Relaxed structures: LuRu

In LuRu, a fraction x of the Lu atoms was replaced by Ti. Every composition used one cell of 4 atoms with 2 of these sites, and the atoms and the lattice relaxed.

LuTiRu2 (Fm-3m), relaxed in LDA (GPAW):
{"group": "Fm-3m", "cell": {"a": 6.268}, "sites": [["Lu", "4b", 0, 0, 0.5], ["Ru", "8c", 0.25, 0.25, 0.25], ["Ti", "4a", 0, 0, 0]]}
